Relaxed structures: ZrSSe

Sheets with different numbers of (0001) layers were taken from layered ZrSSe, stacked as in the bulk. Each sheet stands free in vacuum, and its atoms and in-plane lattice relaxed.

A sheet of ZrSSe (P3m1), 2 layers, relaxed in PBE+D3(BJ) (VASP):
6
Lattice="3.6937 0 0 -1.8468 3.1988 0 0 0 21.9432" pbc="T T F"
S 0 2.133 6.489
Zr 0 0 7.896
Se 1.847 1.066 9.543
S 0 2.133 12.401
Zr 0 0 13.805
Se 1.847 1.066 15.456

A sheet of ZrSSe (P3m1), 4 layers, relaxed in PBE+D3(BJ) (VASP):
12
Lattice="3.6899 0 0 -1.845 3.1956 0 0 0 33.7165" pbc="T T F"
S 0 2.13 6.483
Zr 0 0 7.891
Se 1.845 1.065 9.54
S 0 2.13 12.386
Zr 0 0 13.792
Se 1.845 1.065 15.439
S 0 2.13 18.277
Zr 0 0 19.683
Se 1.845 1.065 21.33
S 0 2.13 24.177
Zr 0 0 25.583
Se 1.845 1.065 27.235
